Relaxed structures: MgCdZn2O4

Biaxial strain was applied to MgCdZn2O4 in the (11-20) plane. Positive strain is tensile. The atoms and the rest of the lattice relaxed, so that the only stress is the imposed one.

MgCdZn2O4 (R3m), relaxed in r2SCAN (VASP):
{"group": "R3m", "cell": {"a": 3.291, "c": 32.976}, "sites": [["Cd", "3a", 0, 0, 0.998], ["Mg", "3a", 0, 0, 0.5003], ["O", "3a", 0, 0, 0.1853], ["O", "3a", 0, 0, 0.4409], ["O", "3a", 0, 0, 0.6955], ["O", "3a", 0, 0, 0.931], ["Zn", "3a", 0, 0, 0.2448], ["Zn", "3a", 0, 0, 0.7543]]}

MgCdZn2O4 (R3m), relaxed in PBEsol (VASP):
{"group": "R3m", "cell": {"a": 3.291, "c": 32.889}, "sites": [["Cd", "3a", 0, 0, 0.0021], ["Mg", "3a", 0, 0, 0.4996], ["O", "3a", 0, 0, 0.0689], ["O", "3a", 0, 0, 0.3048], ["O", "3a", 0, 0, 0.5594], ["O", "3a", 0, 0, 0.8146], ["Zn", "3a", 0, 0, 0.2458], ["Zn", "3a", 0, 0, 0.7549]]}

MgCdZn2O4 (R3m), relaxed in LDA (SIESTA):
{"group": "R3m", "cell": {"a": 3.255, "c": 32.479}, "sites": [["Cd", "3a", 0, 0, 0.9979], ["Mg", "3a", 0, 0, 0.5004], ["O", "3a", 0, 0, 0.1857], ["O", "3a", 0, 0, 0.4402], ["O", "3a", 0, 0, 0.695], ["O", "3a", 0, 0, 0.9311], ["Zn", "3a", 0, 0, 0.2455], ["Zn", "3a", 0, 0, 0.7541]]}

MgCdZn2O4 (R3m), +1% biaxial strain in the (11-20) plane, relaxed in r2SCAN (VASP):
{"group": "Cm", "cell": {"a": 5.757, "b": 3.257, "c": 11.267, "beta": 99.81}, "sites": [["Cd", "2a", 0.4924, 0.5, 0.9936], ["Mg", "2a", 0.0002, 0.5, 0.5004], ["O", "2a", 0.188, 0, 0.5565], ["O", "2a", 0.1941, 0.5, 0.0865], ["O", "2a", 0.4375, 0.5, 0.7938], ["O", "2a", 0.4397, 0, 0.3229], ["Zn", "2a", 0.2483, 0, 0.7342], ["Zn", "2a", 0.2497, 0.5, 0.2621]]}

MgCdZn2O4 (R3m), +1% biaxial strain in the (11-20) plane, relaxed in PBEsol (VASP):
{"group": "Cm", "cell": {"a": 5.758, "b": 3.258, "c": 11.238, "beta": 99.83}, "sites": [["Cd", "2a", 0.0074, 0, 0.0065], ["Mg", "2a", 0.0001, 0.5, 0.4992], ["O", "2a", 0.0591, 0.5, 0.6779], ["O", "2a", 0.0637, 0, 0.206], ["O", "2a", 0.3059, 0, 0.9141], ["O", "2a", 0.3122, 0.5, 0.4431], ["Zn", "2a", 0.2487, 0, 0.7381], ["Zn", "2a", 0.2528, 0.5, 0.2651]]}

MgCdZn2O4 (R3m), +1% biaxial strain in the (11-20) plane, relaxed in LDA (SIESTA):
{"group": "Cm", "cell": {"a": 5.693, "b": 3.219, "c": 11.098, "beta": 99.85}, "sites": [["Cd", "2a", 0.0087, 0, 0.0067], ["Mg", "2a", 0, 0.5, 0.4992], ["O", "2a", 0.0595, 0.5, 0.679], ["O", "2a", 0.0626, 0, 0.2057], ["O", "2a", 0.307, 0, 0.9148], ["O", "2a", 0.3116, 0.5, 0.442], ["Zn", "2a", 0.249, 0, 0.7386], ["Zn", "2a", 0.2516, 0.5, 0.2639]]}

MgCdZn2O4 (R3m), +2% biaxial strain in the (11-20) plane, relaxed in r2SCAN (VASP):
{"group": "Cm", "cell": {"a": 5.814, "b": 3.229, "c": 11.378, "beta": 99.81}, "sites": [["Cd", "2a", 0.4885, 0.5, 0.9934], ["Mg", "2a", 0.4993, 0, 0.5], ["O", "2a", 0.1894, 0, 0.557], ["O", "2a", 0.1937, 0.5, 0.0866], ["O", "2a", 0.4401, 0.5, 0.7945], ["O", "2a", 0.4414, 0, 0.3233], ["Zn", "2a", 0.2484, 0, 0.7339], ["Zn", "2a", 0.2491, 0.5, 0.2613]]}

MgCdZn2O4 (R3m), +2% biaxial strain in the (11-20) plane, relaxed in PBEsol (VASP):
{"group": "Cm", "cell": {"a": 5.815, "b": 3.227, "c": 11.349, "beta": 99.83}, "sites": [["Cd", "2a", 0.4889, 0.5, 0.9932], ["Mg", "2a", 0.4991, 0, 0.5005], ["O", "2a", 0.1894, 0, 0.5575], ["O", "2a", 0.194, 0.5, 0.086], ["O", "2a", 0.4398, 0.5, 0.7947], ["O", "2a", 0.4415, 0, 0.3224], ["Zn", "2a", 0.2481, 0, 0.7346], ["Zn", "2a", 0.2492, 0.5, 0.2611]]}

MgCdZn2O4 (R3m), +2% biaxial strain in the (11-20) plane, relaxed in LDA (SIESTA):
{"group": "Cm", "cell": {"a": 5.75, "b": 3.187, "c": 11.208, "beta": 99.85}, "sites": [["Cd", "2a", 0.4875, 0.5, 0.993], ["Mg", "2a", 0.499, 0, 0.5004], ["O", "2a", 0.1901, 0, 0.5586], ["O", "2a", 0.193, 0.5, 0.0853], ["O", "2a", 0.4411, 0.5, 0.795], ["O", "2a", 0.4412, 0, 0.3214], ["Zn", "2a", 0.2488, 0.5, 0.2606], ["Zn", "2a", 0.2493, 0, 0.7357]]}

MgCdZn2O4 (R3m), +3% biaxial strain in the (11-20) plane, relaxed in r2SCAN (VASP):
{"group": "Cm", "cell": {"a": 5.871, "b": 3.201, "c": 11.49, "beta": 99.81}, "sites": [["Cd", "2a", 0.485, 0.5, 0.9933], ["Mg", "2a", 0.4989, 0, 0.4997], ["O", "2a", 0.191, 0, 0.5576], ["O", "2a", 0.1932, 0.5, 0.0867], ["O", "2a", 0.4403, 0, 0.3235], ["O", "2a", 0.4448, 0.5, 0.7952], ["Zn", "2a", 0.2455, 0.5, 0.2605], ["Zn", "2a", 0.2513, 0, 0.7336]]}

MgCdZn2O4 (R3m), +3% biaxial strain in the (11-20) plane, relaxed in PBEsol (VASP):
{"group": "Cm", "cell": {"a": 5.872, "b": 3.199, "c": 11.46, "beta": 99.83}, "sites": [["Cd", "2a", 0.0137, 0, 0.0069], ["Mg", "2a", 0.0018, 0.5, 0.4999], ["O", "2a", 0.0578, 0.5, 0.6773], ["O", "2a", 0.0579, 0, 0.2047], ["O", "2a", 0.3056, 0, 0.9139], ["O", "2a", 0.3094, 0.5, 0.442], ["Zn", "2a", 0.2517, 0.5, 0.2658], ["Zn", "2a", 0.2522, 0, 0.7396]]}

MgCdZn2O4 (R3m), +3% biaxial strain in the (11-20) plane, relaxed in LDA (SIESTA):
{"group": "Cm", "cell": {"a": 5.806, "b": 3.158, "c": 11.318, "beta": 99.85}, "sites": [["Cd", "2a", 0.4847, 0.5, 0.9928], ["Mg", "2a", 0.498, 0, 0.5001], ["O", "2a", 0.1914, 0, 0.5592], ["O", "2a", 0.1935, 0.5, 0.0854], ["O", "2a", 0.4419, 0, 0.3216], ["O", "2a", 0.4438, 0.5, 0.7957], ["Zn", "2a", 0.2471, 0.5, 0.2598], ["Zn", "2a", 0.2497, 0, 0.7354]]}

MgCdZn2O4 (R3m), +3% biaxial strain in the (11-20) plane, other dimensions held, relaxed in r2SCAN (VASP):
{"group": "Cm", "cell": {"a": 5.871, "b": 3.291, "c": 11.49, "beta": 99.81}, "sites": [["Cd", "2a", 0.0075, 0, 0.0054], ["Mg", "2a", 0.0008, 0.5, 0.4999], ["O", "2a", 0.0579, 0.5, 0.6774], ["O", "2a", 0.0644, 0, 0.2053], ["O", "2a", 0.3051, 0, 0.9144], ["O", "2a", 0.3123, 0.5, 0.4427], ["Zn", "2a", 0.2478, 0, 0.7395], ["Zn", "2a", 0.2542, 0.5, 0.2654]]}

MgCdZn2O4 (R3m), +3% biaxial strain in the (11-20) plane, other dimensions held, relaxed in PBEsol (VASP):
{"group": "Cm", "cell": {"a": 5.872, "b": 3.291, "c": 11.46, "beta": 99.83}, "sites": [["Cd", "2a", 0.0073, 0, 0.0055], ["Mg", "2a", 0.0008, 0.5, 0.4994], ["O", "2a", 0.0588, 0.5, 0.6783], ["O", "2a", 0.0637, 0, 0.2052], ["O", "2a", 0.3051, 0, 0.9149], ["O", "2a", 0.3121, 0.5, 0.4424], ["Zn", "2a", 0.2489, 0, 0.7394], ["Zn", "2a", 0.2533, 0.5, 0.2649]]}

MgCdZn2O4 (R3m), +3% biaxial strain in the (11-20) plane, other dimensions held, relaxed in LDA (SIESTA):
{"group": "Cm", "cell": {"a": 5.806, "b": 3.255, "c": 11.318, "beta": 99.85}, "sites": [["Cd", "2a", 0.4925, 0.5, 0.9943], ["Mg", "2a", 0.4989, 0, 0.5006], ["O", "2a", 0.1882, 0, 0.5589], ["O", "2a", 0.1947, 0.5, 0.0844], ["O", "2a", 0.4364, 0.5, 0.7951], ["O", "2a", 0.4412, 0, 0.3205], ["Zn", "2a", 0.2469, 0, 0.7363], ["Zn", "2a", 0.2512, 0.5, 0.26]]}
